Relaxed structures: Zn8S7Se

In Zn8S7Se, one S atom in 21 (site 6 of 7) was replaced by P or As. All runs used one cell of 48 atoms, in which the atoms and the lattice relaxed.

Zn8S7Se (P3m1), relaxed in LDA (VASP):
{"group": "P3m1", "cell": {"a": 3.772, "c": 24.698}, "sites": [["S", "1a", 0, 0, 0.0938], ["S", "1b", "1/3", "2/3", 0.3413], ["S", "1b", "1/3", "2/3", 0.7227], ["S", "1b", "1/3", "2/3", 0.9702], ["S", "1c", "2/3", "1/3", 0.2173], ["S", "1c", "2/3", "1/3", 0.4649], ["S", "1c", "2/3", "1/3", 0.8466], ["Se", "1a", 0, 0, 0.5928], ["Zn", "1a", 0, 0, 0.0008], ["Zn", "1a", 0, 0, 0.4951], ["Zn", "1b", "1/3", "2/3", 0.248], ["Zn", "1b", "1/3", "2/3", 0.6302], ["Zn", "1b", "1/3", "2/3", 0.8772], ["Zn", "1c", "2/3", "1/3", 0.1242], ["Zn", "1c", "2/3", "1/3", 0.3719], ["Zn", "1c", "2/3", "1/3", 0.7533]]}

P substituting for S (site 6 of 7) in Zn8S7Se (P3m1), 1 in 21, relaxed in LDA (VASP):
{"group": "P31m", "cell": {"a": 6.521, "c": 24.79}, "sites": [["P", "1a", 0, 0, 0.7221], ["S", "1a", 0, 0, 0.3406], ["S", "1a", 0, 0, 0.9702], ["S", "2b", "1/3", "2/3", 0.3408], ["S", "2b", "1/3", "2/3", 0.7231], ["S", "2b", "1/3", "2/3", 0.971], ["S", "3c", 0, 0.3331, 0.0939], ["S", "3c", 0, 0.6647, 0.8474], ["S", "3c", 0, 0.6666, 0.2171], ["S", "3c", 0, 0.6674, 0.464], ["Se", "3c", 0, 0.3337, 0.5916], ["Zn", "1a", 0, 0, 0.2476], ["Zn", "1a", 0, 0, 0.632], ["Zn", "1a", 0, 0, 0.877], ["Zn", "2b", "1/3", "2/3", 0.2477], ["Zn", "2b", "1/3", "2/3", 0.6314], ["Zn", "2b", "1/3", "2/3", 0.8783], ["Zn", "3c", 0, 0.3326, 0.0011], ["Zn", "3c", 0, 0.3344, 0.4943], ["Zn", "3c", 0, 0.6665, 0.1243], ["Zn", "3c", 0, 0.6668, 0.3711], ["Zn", "3c", 0, 0.6721, 0.7542]]}

As substituting for S (site 6 of 7) in Zn8S7Se (P3m1), 1 in 21, relaxed in LDA (VASP):
{"group": "P31m", "cell": {"a": 6.532, "c": 24.832}, "sites": [["As", "1a", 0, 0, 0.2787], ["S", "1a", 0, 0, 0.0296], ["S", "1a", 0, 0, 0.6597], ["S", "2b", "1/3", "2/3", 0.028], ["S", "2b", "1/3", "2/3", 0.2773], ["S", "2b", "1/3", "2/3", 0.6595], ["S", "3c", 0, 0.332, 0.5366], ["S", "3c", 0, 0.3335, 0.7828], ["S", "3c", 0, 0.3366, 0.1515], ["S", "3c", 0, 0.6671, 0.9057], ["Se", "3c", 0, 0.6637, 0.4093], ["Zn", "1a", 0, 0, 0.1228], ["Zn", "1a", 0, 0, 0.372], ["Zn", "1a", 0, 0, 0.7526], ["Zn", "2b", "1/3", "2/3", 0.1204], ["Zn", "2b", "1/3", "2/3", 0.3694], ["Zn", "2b", "1/3", "2/3", 0.7523], ["Zn", "3c", 0, 0.333, 0.6293], ["Zn", "3c", 0, 0.3336, 0.8755], ["Zn", "3c", 0, 0.3375, 0.2444], ["Zn", "3c", 0, 0.6648, 0.5064], ["Zn", "3c", 0, 0.668, 0.9983]]}
